Relaxed structures: SbSe2

Sheets with different numbers of (001) layers were taken from layered SbSe2, stacked as in the bulk. Each sheet stands free in vacuum, and its atoms and in-plane lattice relaxed.

A sheet of SbSe2 (C2/m), 1 layer, relaxed in rVV10 (VASP):
6
Lattice="8.2265 -0.0996 0 -1.0018 4.0352 0 0 0 16.1618" pbc="T T F"
Se 3.75 0.931 6.435
Se 0.29 2.214 7.179
Sb 4.949 3.371 7.588
Sb 2.276 0.565 8.574
Se 6.935 1.722 8.983
Se 3.474 3.005 9.727

A sheet of SbSe2 (C2/m), 2 layers, relaxed in HSE06+D3 (VASP):
12
Lattice="8.2167 -0.0458 0 -0.9755 3.9293 0 0 0 21.0431" pbc="T T F"
Se 3.543 0.88 6.322
Se 0.279 2.155 7.148
Sb 4.796 3.276 7.262
Sb 2.227 0.553 8.504
Se 6.731 1.671 8.65
Se 3.501 2.955 9.433
Se 0.316 2.164 11.635
Se 3.537 0.878 12.476
Sb 6.267 3.642 12.579
Sb 1.611 2.486 13.824
Se 5.318 1.32 13.954
Se 0.336 0.083 14.749

A sheet of SbSe2 (C2/m), 2 layers, relaxed in rVV10 (VASP):
12
Lattice="8.498 -0.0258 0 -0.9988 4.0232 0 0 0 21.0431" pbc="T T F"
Se 3.712 0.922 6.399
Se 0.444 2.246 7.298
Sb 5.023 3.383 7.302
Sb 2.433 0.604 8.708
Se 7.03 1.745 8.726
Se 3.802 3.08 9.608
Se 0.311 2.213 11.481
Se 3.5 0.869 12.405
Sb 6.425 3.731 12.36
Se 5.449 1.353 13.769
Sb 1.529 2.515 13.81
Se 0.177 0.044 14.667

A sheet of SbSe2 (C2/m), 2 layers, relaxed in r2SCAN+D3(BJ) (our DFT code):
12
Lattice="8.273 -0.0345 0 -0.9767 3.9342 0 0 0 21.0431" pbc="T T F"
Se 3.541 0.879 6.39
Se 0.288 2.16 7.237
Sb 4.817 3.284 7.297
Sb 2.245 0.557 8.608
Se 6.762 1.679 8.715
Se 3.552 2.97 9.5
Se 0.364 2.179 11.57
Se 3.548 0.881 12.431
Sb 6.33 3.66 12.457
Sb 1.621 2.491 13.801
Se 5.38 1.336 13.858
Se 0.309 0.077 14.669

A sheet of SbSe2 (C2/m), 4 layers, relaxed in HSE06+D3 (VASP):
24
Lattice="8.3 -0.0244 0 -0.9752 3.9279 0 0 0 30.8976" pbc="T T F"
Se 3.542 0.879 6.294
Se 0.291 2.157 7.146
Sb 4.81 3.279 7.195
Sb 2.251 0.559 8.501
Se 6.769 1.681 8.577
Se 3.551 2.967 9.389
Se 0.33 2.167 11.422
Sb 6.305 3.65 12.163
Se 3.409 0.846 12.34
Se 5.372 1.334 13.537
Sb 1.498 2.457 13.706
Se 0.145 0.036 14.444
Se 4.098 3.102 16.453
Sb 6.384 1.585 17.236
Se 1.937 0.481 17.33
Se 0.027 0.007 18.626
Sb 2.913 2.808 18.717
Se 5.197 1.29 19.503
Se 1.709 0.424 21.573
Se 3.918 3.058 22.433
Sb 7.715 1.915 22.465
Sb 2.96 0.735 23.787
Se 5.766 3.516 23.824
Se 0.688 2.256 24.665

A sheet of SbSe2 (C2/m), 4 layers, relaxed in rVV10 (VASP):
24
Lattice="8.5624 -0.0123 0 -1 4.0278 0 0 0 30.8976" pbc="T T F"
Se 3.698 0.918 6.388
Se 0.403 2.238 7.292
Sb 5.007 3.381 7.294
Sb 2.409 0.598 8.696
Se 7.041 1.748 8.706
Se 3.78 3.076 9.597
Se 0.424 2.243 11.427
Sb 6.562 3.767 12.107
Se 3.507 0.871 12.422
Se 5.602 1.391 13.525
Sb 1.551 2.523 13.839
Se 0.125 0.031 14.517
Se 4.198 3.18 16.356
Sb 6.564 1.63 17.143
Se 2.02 0.501 17.303
Se 0.005 0.001 18.576
Sb 3.028 2.89 18.739
Se 5.395 1.339 19.527
Se 1.718 0.426 21.381
Sb 7.886 1.958 22.25
Se 3.918 3.111 22.314
Se 5.891 3.601 23.647
Sb 2.925 0.726 23.713
Se 0.571 2.28 24.563

A sheet of SbSe2 (C2/m), 4 layers, relaxed in r2SCAN+D3(BJ) (our DFT code):
24
Lattice="8.3452 -0.0176 0 -0.9772 3.9361 0 0 0 30.8976" pbc="T T F"
Se 3.526 0.875 6.359
Se 0.273 2.157 7.217
Sb 4.812 3.284 7.246
Sb 2.242 0.557 8.589
Se 6.782 1.684 8.648
Se 3.565 2.974 9.463
Se 0.349 2.176 11.443
Sb 6.339 3.663 12.138
Se 3.404 0.845 12.375
Se 5.401 1.341 13.532
Sb 1.487 2.459 13.763
Se 0.108 0.027 14.456
Se 4.121 3.112 16.426
Sb 6.422 1.594 17.208
Se 1.949 0.484 17.309
Se 0.031 0.008 18.617
Sb 2.934 2.818 18.711
Se 5.235 1.3 19.493
Se 1.775 0.441 21.504
Sb 7.795 1.935 22.362
Se 3.966 3.074 22.377
Sb 3.004 0.746 23.75
Se 5.842 3.54 23.745
Se 0.703 2.264 24.592
